Relaxed structures: IrNiGe2Si2

In IrNiGe2Si2, one Ge atom in 8 was replaced by Al, As or Bi. All runs used one cell of 24 atoms, in which the atoms and the lattice relaxed.

IrNiGe2Si2 (R-3m), relaxed in HSE06:
{"group": "R-3m", "cell": {"a": 3.99, "c": 19.732}, "sites": [["Ge", "6c", 0, 0, 0.3805], ["Ir", "3a", 0, 0, 0], ["Ni", "3b", 0, 0, 0.5], ["Si", "6c", 0, 0, 0.1281]]}

IrNiGe2Si2 (R-3m), relaxed in HISS:
{"group": "R-3m", "cell": {"a": 3.963, "c": 19.653}, "sites": [["Ge", "6c", 0, 0, 0.3809], ["Ir", "3a", 0, 0, 0], ["Ni", "3b", 0, 0, 0.5], ["Si", "6c", 0, 0, 0.1279]]}

Al substituting for Ge in IrNiGe2Si2 (R-3m), 1 in 8, relaxed in r2SCAN:
{"group": "R3m", "cell": {"a": 7.973, "c": 19.816}, "sites": [["Al", "3a", 0, 0, 0.618], ["Ge", "3a", 0, 0, 0.3792], ["Ge", "9b", 0.01, 0.505, 0.3806], ["Ge", "9b", 0.0101, 0.505, 0.6198], ["Ir", "3a", 0, 0, 0.0122], ["Ir", "9b", 0.002, 0.501, 0.9963], ["Ni", "3a", 0, 0, 0.4972], ["Ni", "9b", 0.0067, 0.5034, 0.5004], ["Si", "3a", 0, 0, 0.1342], ["Si", "3a", 0, 0, 0.8741], ["Si", "9b", 0.0011, 0.5006, 0.1268], ["Si", "9b", 0.1685, 0.3371, 0.2045]]}

Al substituting for Ge in IrNiGe2Si2 (R-3m), 1 in 8, relaxed in PBEsol:
{"group": "R3m", "cell": {"a": 7.966, "c": 19.799}, "sites": [["Al", "3a", 0, 0, 0.8824], ["Ge", "3a", 0, 0, 0.1213], ["Ge", "9b", 0.1717, 0.3435, 0.4527], ["Ge", "9b", 0.172, 0.3439, 0.2134], ["Ir", "3a", 0, 0, 0.4874], ["Ir", "9b", 0.1675, 0.3349, 0.8371], ["Ni", "3a", 0, 0, 0.0032], ["Ni", "9b", 0.17, 0.34, 0.3328], ["Si", "3a", 0, 0, 0.3656], ["Si", "3a", 0, 0, 0.6259], ["Si", "9b", 0.0035, 0.5018, 0.629], ["Si", "9b", 0.1671, 0.3342, 0.7065]]}

Al substituting for Ge in IrNiGe2Si2 (R-3m), 1 in 8, relaxed in HSE06:
{"group": "R3m", "cell": {"a": 7.974, "c": 19.714}, "sites": [["Al", "3a", 0, 0, 0.3823], ["Ge", "3a", 0, 0, 0.6226], ["Ge", "9b", 0.172, 0.344, 0.9531], ["Ge", "9b", 0.1727, 0.3454, 0.7124], ["Ir", "3a", 0, 0, 0.9854], ["Ir", "9b", 0.1675, 0.3349, 0.3378], ["Ni", "3a", 0, 0, 0.5038], ["Ni", "9b", 0.1711, 0.3422, 0.8326], ["Si", "3a", 0, 0, 0.1246], ["Si", "3a", 0, 0, 0.8642], ["Si", "9b", 0.0029, 0.5015, 0.1294], ["Si", "9b", 0.1674, 0.3347, 0.207]]}

Al substituting for Ge in IrNiGe2Si2 (R-3m), 1 in 8, relaxed in HISS:
{"group": "R3m", "cell": {"a": 7.92, "c": 19.632}, "sites": [["Al", "3a", 0, 0, 0.1175], ["Ge", "3a", 0, 0, 0.878], ["Ge", "9b", 0.0109, 0.5055, 0.8805], ["Ge", "9b", 0.0126, 0.5063, 0.1206], ["Ir", "3a", 0, 0, 0.515], ["Ir", "9b", 0.0025, 0.5013, 0.4953], ["Ni", "3a", 0, 0, 0.9962], ["Ni", "9b", 0.0099, 0.505, 0.0007], ["Si", "3a", 0, 0, 0.3762], ["Si", "3a", 0, 0, 0.636], ["Si", "9b", 0.0015, 0.5008, 0.626], ["Si", "9b", 0.1679, 0.3358, 0.7039]]}

As substituting for Ge in IrNiGe2Si2 (R-3m), 1 in 8, relaxed in r2SCAN:
{"group": "R3m", "cell": {"a": 7.976, "c": 19.942}, "sites": [["As", "3a", 0, 0, 0.8767], ["Ge", "3a", 0, 0, 0.1141], ["Ge", "9b", 0.0095, 0.5048, 0.8825], ["Ge", "9b", 0.0136, 0.5068, 0.12], ["Ir", "3a", 0, 0, 0.5156], ["Ir", "9b", 0.1683, 0.3366, 0.8278], ["Ni", "3a", 0, 0, 0.9952], ["Ni", "9b", 0.0076, 0.5038, 0.0013], ["Si", "3a", 0, 0, 0.3745], ["Si", "3a", 0, 0, 0.6359], ["Si", "9b", 0.0001, 0.5001, 0.3702], ["Si", "9b", 0.1681, 0.3363, 0.9608]]}

As substituting for Ge in IrNiGe2Si2 (R-3m), 1 in 8, relaxed in PBEsol:
{"group": "R3m", "cell": {"a": 7.98, "c": 19.848}, "sites": [["As", "3a", 0, 0, 0.1236], ["Ge", "3a", 0, 0, 0.8851], ["Ge", "9b", 0.1712, 0.3424, 0.4512], ["Ge", "9b", 0.173, 0.346, 0.213], ["Ir", "3a", 0, 0, 0.4855], ["Ir", "9b", 0.0028, 0.5014, 0.5049], ["Ni", "3a", 0, 0, 0.0046], ["Ni", "9b", 0.1701, 0.3402, 0.3321], ["Si", "3a", 0, 0, 0.3644], ["Si", "3a", 0, 0, 0.626], ["Si", "9b", 0.0002, 0.5001, 0.6299], ["Si", "9b", 0.0023, 0.5012, 0.3723]]}

As substituting for Ge in IrNiGe2Si2 (R-3m), 1 in 8, relaxed in HSE06:
{"group": "R3m", "cell": {"a": 7.958, "c": 19.896}, "sites": [["As", "3a", 0, 0, 0.3761], ["Ge", "3a", 0, 0, 0.614], ["Ge", "9b", 0.0103, 0.5052, 0.3824], ["Ge", "9b", 0.0152, 0.5076, 0.6204], ["Ir", "3a", 0, 0, 0.0172], ["Ir", "9b", 0.168, 0.3361, 0.3272], ["Ni", "3a", 0, 0, 0.4947], ["Ni", "9b", 0.0092, 0.5046, 0.5014], ["Si", "3a", 0, 0, 0.1368], ["Si", "3a", 0, 0, 0.8757], ["Si", "9b", 0.0006, 0.5003, 0.8702], ["Si", "9b", 0.1681, 0.3361, 0.4602]]}

As substituting for Ge in IrNiGe2Si2 (R-3m), 1 in 8, relaxed in HISS:
{"group": "R3m", "cell": {"a": 7.893, "c": 19.862}, "sites": [["As", "3a", 0, 0, 0.6235], ["Ge", "3a", 0, 0, 0.3867], ["Ge", "9b", 0.1721, 0.3442, 0.9504], ["Ge", "9b", 0.1747, 0.3494, 0.7133], ["Ir", "3a", 0, 0, 0.9821], ["Ir", "9b", 0.0024, 0.5012, 0.0066], ["Ni", "3a", 0, 0, 0.5057], ["Ni", "9b", 0.1718, 0.3436, 0.8319], ["Si", "3a", 0, 0, 0.1229], ["Si", "3a", 0, 0, 0.8631], ["Si", "9b", 0.0033, 0.5017, 0.8735], ["Si", "9b", 0.167, 0.334, 0.463]]}

Bi substituting for Ge in IrNiGe2Si2 (R-3m), 1 in 8, relaxed in r2SCAN:
{"group": "R3m", "cell": {"a": 7.974, "c": 20.633}, "sites": [["Bi", "3a", 0, 0, 0.1219], ["Ge", "3a", 0, 0, 0.8912], ["Ge", "9b", 0.1737, 0.3473, 0.4498], ["Ge", "9b", 0.1768, 0.3536, 0.2141], ["Ir", "3a", 0, 0, 0.4803], ["Ir", "9b", 0.0156, 0.5078, 0.5121], ["Ni", "3a", 0, 0, 0.0014], ["Ni", "9b", 0.1708, 0.3416, 0.3319], ["Si", "3a", 0, 0, 0.364], ["Si", "3a", 0, 0, 0.6244], ["Si", "9b", 0.0087, 0.5044, 0.3682], ["Si", "9b", 0.168, 0.3359, 0.9629]]}

Bi substituting for Ge in IrNiGe2Si2 (R-3m), 1 in 8, relaxed in PBEsol:
{"group": "R3m", "cell": {"a": 7.985, "c": 20.483}, "sites": [["Bi", "3a", 0, 0, 0.6223], ["Ge", "3a", 0, 0, 0.3903], ["Ge", "9b", 0.1733, 0.3466, 0.9503], ["Ge", "9b", 0.1767, 0.3533, 0.7137], ["Ir", "3a", 0, 0, 0.9809], ["Ir", "9b", 0.0155, 0.5077, 0.0111], ["Ni", "3a", 0, 0, 0.5013], ["Ni", "9b", 0.1705, 0.341, 0.8319], ["Si", "3a", 0, 0, 0.125], ["Si", "3a", 0, 0, 0.8639], ["Si", "9b", 0.0087, 0.5044, 0.8686], ["Si", "9b", 0.1678, 0.3356, 0.4631]]}

Bi substituting for Ge in IrNiGe2Si2 (R-3m), 1 in 8, relaxed in HSE06:
{"group": "R3m", "cell": {"a": 7.959, "c": 20.541}, "sites": [["Bi", "3a", 0, 0, 0.878], ["Ge", "3a", 0, 0, 0.1091], ["Ge", "9b", 0.0143, 0.5072, 0.8832], ["Ge", "9b", 0.0211, 0.5105, 0.1197], ["Ir", "3a", 0, 0, 0.5207], ["Ir", "9b", 0.174, 0.348, 0.8213], ["Ni", "3a", 0, 0, 0.9983], ["Ni", "9b", 0.01, 0.505, 0.0014], ["Si", "3a", 0, 0, 0.3773], ["Si", "3a", 0, 0, 0.6368], ["Si", "9b", 0.0028, 0.5014, 0.3704], ["Si", "9b", 0.1713, 0.3426, 0.964]]}

Bi substituting for Ge in IrNiGe2Si2 (R-3m), 1 in 8, relaxed in HISS:
{"group": "R3m", "cell": {"a": 7.898, "c": 20.503}, "sites": [["Bi", "3a", 0, 0, 0.1217], ["Ge", "3a", 0, 0, 0.8917], ["Ge", "9b", 0.1742, 0.3484, 0.4497], ["Ge", "9b", 0.1774, 0.3548, 0.214], ["Ir", "3a", 0, 0, 0.4788], ["Ir", "9b", 0.0143, 0.5072, 0.5125], ["Ni", "3a", 0, 0, 0.002], ["Ni", "9b", 0.1722, 0.3445, 0.3319], ["Si", "3a", 0, 0, 0.363], ["Si", "3a", 0, 0, 0.6214], ["Si", "9b", 0.0095, 0.5047, 0.3695], ["Si", "9b", 0.1681, 0.3362, 0.9629]]}
